Relaxed structures: Co3CuAl4

In Co3CuAl4, every Al atom was replaced by Ni, Ag or In. Each began in the structure of Co3CuAl4, and the atoms and the lattice relaxed within its symmetry.

Co3CuAl4 (P4/mmm), relaxed in PBEsol (VASP):
{"group": "P4/mmm", "cell": {"a": 2.824, "c": 11.687}, "sites": [["Al", "2h", 0.5, 0.5, 0.1215], ["Al", "2h", 0.5, 0.5, 0.3635], ["Co", "1a", 0, 0, 0], ["Co", "2g", 0, 0, 0.2437], ["Cu", "1b", 0, 0, 0.5]]}

Co3CuAg4 (P4/mmm), spin-polarized, unstable to distortion according to a learned potential, relaxed in r2SCAN (GPAW):
{"group": "P4/mmm", "cell": {"a": 2.692, "c": 16.02}, "sites": [["Ag", "2h", 0.5, 0.5, 0.126], ["Ag", "2h", 0.5, 0.5, 0.3777], ["Co", "1a", 0, 0, 0], ["Co", "2g", 0, 0, 0.252], ["Cu", "1b", 0, 0, 0.5]]}

Co3CuNi4 (P4/mmm), held on the lattice of Co3CuAl4, spin-polarized, relaxed in PBEsol (VASP):
{"group": "P4/mmm", "cell": {"a": 2.824, "c": 11.686}, "sites": [["Co", "1a", 0, 0, 0], ["Co", "2g", 0, 0, 0.2464], ["Cu", "1b", 0, 0, 0.5], ["Ni", "2h", 0.5, 0.5, 0.1218], ["Ni", "2h", 0.5, 0.5, 0.3687]]}

Co3CuNi4 (P4/mmm), held on the lattice of Co3CuAl4, spin-polarized, relaxed in r2SCAN (GPAW):
{"group": "P4/mmm", "cell": {"a": 2.828, "c": 11.709}, "sites": [["Co", "1a", 0, 0, 0], ["Co", "2g", 0, 0, 0.2498], ["Cu", "1b", 0, 0, 0.5], ["Ni", "2h", 0.5, 0.5, 0.1243], ["Ni", "2h", 0.5, 0.5, 0.3687]]}
